Relaxed structures: LiCa2NSe

In LiCa2NSe, a fraction x of the N atoms was replaced by P. Every composition used one cell of 10 atoms with 2 of these sites, and the atoms and the lattice relaxed.

LiCa2NSe (P4/mmm), relaxed in SCAN+rVV10 (VASP):
{"group": "P4/mmm", "cell": {"a": 4.791, "c": 4.001}, "sites": [["Ca", "2e", 0, 0.5, 0.5], ["Li", "1a", 0, 0, 0], ["N", "1b", 0, 0, 0.5], ["Se", "1c", 0.5, 0.5, 0]]}

LiCa2NSe (P4/mmm), relaxed in r2SCAN+D3(BJ)-ATM (our DFT code):
{"group": "P4/mmm", "cell": {"a": 4.773, "c": 3.984}, "sites": [["Ca", "2e", 0, 0.5, 0.5], ["Li", "1a", 0, 0, 0], ["N", "1b", 0, 0, 0.5], ["Se", "1c", 0.5, 0.5, 0]]}

LiCa2NSe (P4/mmm), relaxed in vdW-DF (SIESTA):
{"group": "P4/mmm", "cell": {"a": 4.878, "c": 4.092}, "sites": [["Ca", "2e", 0, 0.5, 0.5], ["Li", "1a", 0, 0, 0], ["N", "1b", 0, 0, 0.5], ["Se", "1c", 0.5, 0.5, 0]]}

Li2Ca4PNSe2 (I4/mmm), unstable to distortion according to a learned potential, relaxed in PBEsol (our DFT code):
{"group": "I4/mmm", "cell": {"a": 7.153, "c": 8.312}, "sites": [["Ca", "8h", 0.2343, 0.2343, 0.5], ["Li", "4e", 0, 0, 0.2722], ["N", "2b", 0, 0, 0.5], ["P", "2a", 0, 0, 0], ["Se", "4d", 0, 0.5, 0.25]]}

Li2Ca4PNSe2 (I4/mmm), unstable to distortion according to a learned potential, relaxed in SCAN+rVV10 (VASP):
{"group": "I4/mmm", "cell": {"a": 7.204, "c": 8.341}, "sites": [["Ca", "8h", 0.2342, 0.2342, 0.5], ["Li", "4e", 0, 0, 0.2723], ["N", "2b", 0, 0, 0.5], ["P", "2a", 0, 0, 0], ["Se", "4d", 0, 0.5, 0.25]]}

Li2Ca4PNSe2 (I4/mmm), unstable to distortion according to a learned potential, relaxed in r2SCAN+D3(BJ)-ATM (our DFT code):
{"group": "I4/mmm", "cell": {"a": 7.184, "c": 8.315}, "sites": [["Ca", "8h", 0.2344, 0.2344, 0.5], ["Li", "4e", 0, 0, 0.2724], ["N", "2b", 0, 0, 0.5], ["P", "2a", 0, 0, 0], ["Se", "4d", 0, 0.5, 0.25]]}

Li2Ca4PNSe2 (I4/mmm), unstable to distortion according to a learned potential, relaxed in vdW-DF (SIESTA):
{"group": "I4/mmm", "cell": {"a": 7.319, "c": 8.53}, "sites": [["Ca", "8h", 0.235, 0.235, 0.5], ["Li", "4e", 0, 0, 0.2711], ["N", "2b", 0, 0, 0.5], ["P", "2a", 0, 0, 0], ["Se", "4d", 0, 0.5, 0.25]]}

LiCa2PSe (P4/mmm), relaxed in PBEsol (our DFT code):
{"group": "P4/mmm", "cell": {"a": 5.358, "c": 4.438}, "sites": [["Ca", "2e", 0, 0.5, 0.5], ["Li", "1a", 0, 0, 0], ["P", "1b", 0, 0, 0.5], ["Se", "1c", 0.5, 0.5, 0]]}

LiCa2PSe (P4/mmm), relaxed in SCAN+rVV10 (VASP):
{"group": "P4/mmm", "cell": {"a": 5.403, "c": 4.448}, "sites": [["Ca", "2e", 0, 0.5, 0.5], ["Li", "1a", 0, 0, 0], ["P", "1b", 0, 0, 0.5], ["Se", "1c", 0.5, 0.5, 0]]}

LiCa2PSe (P4/mmm), relaxed in r2SCAN+D3(BJ)-ATM (our DFT code):
{"group": "P4/mmm", "cell": {"a": 5.386, "c": 4.438}, "sites": [["Ca", "2e", 0, 0.5, 0.5], ["Li", "1a", 0, 0, 0], ["P", "1b", 0, 0, 0.5], ["Se", "1c", 0.5, 0.5, 0]]}

LiCa2PSe (P4/mmm), relaxed in vdW-DF (SIESTA):
{"group": "P4/mmm", "cell": {"a": 5.468, "c": 4.532}, "sites": [["Ca", "2e", 0, 0.5, 0.5], ["Li", "1a", 0, 0, 0], ["P", "1b", 0, 0, 0.5], ["Se", "1c", 0.5, 0.5, 0]]}
